Orthorhombic GeMoO5 from first principles

The starting structure is that of V2O5 (Pmmn), with V replaced by equal parts of Ge and Mo in one ordered arrangement.

Method
VASP relaxed the cell in PBEsol, with PBE PAW potentials (O, Ge_d, Mo_sv), a 520 eV cutoff, Gaussian smearing of 0.1 eV. A copy was also relaxed with the machine-learned potential PET-OMat-S.

Computing times, on virtual CPUs of a shared server
Method | k-points | One run
PBEsol (VASP) | 9×9×3 | 4.3 min on 2 CPUs
r2SCAN (VASP) | 9×9×3 | 5.3 min on 4 CPUs
PET-OMat-S | n/a | under 1 s on 1 CPU
One run is the wall time to compute the 14-atom cell from scratch, at fixed geometry with those k-points, plus any analysis of its bands, orbitals and charges, which differs between methods.

The relaxed crystal lies within 0.1 Å of the higher symmetry Amm2. In a test of crystals so near a higher symmetry, about one in twenty had stopped over 1 meV per atom short of its minimum. The density of states is a broadened average over interpolated bands, and can be 20% or more from the value at the Fermi level itself.

Structure
Orthorhombic, Pmn21 (No. 31), with a = 3.710 Å, b = 3.687 Å, c = 12.530 Å
O 2a (0, 0.002, 0.9964), 2a (0, 0.505, 0.8486), 2a (0, 0.997, 0.3193), 2a (0, 0.001, 0.6868), 2a (0, 0.500, 0.1482)
Ge 2a (0, 0.001, 0.1463)
Mo 2a (0, 0.012, 0.8543)

Properties
Property | Method and value
Formation energy (eV/atom) | PBEsol gives −1.691
Volume per atom (Å³) | PBEsol gives 12.24, PET-OMat-S gives 12.66
Bulk modulus (GPa) | PET-OMat-S gives 155
Density of states within 0.4 eV of E_F (states/eV per atom) | PBEsol gives 0.15

It has no band gap in PBEsol, and the states at the Fermi level are mainly O p and Mo d.

Stability
At 0 K, PET-OMat-S finds it unstable, with imaginary vibration in a supercell of 56 atoms (down to 99i cm⁻¹).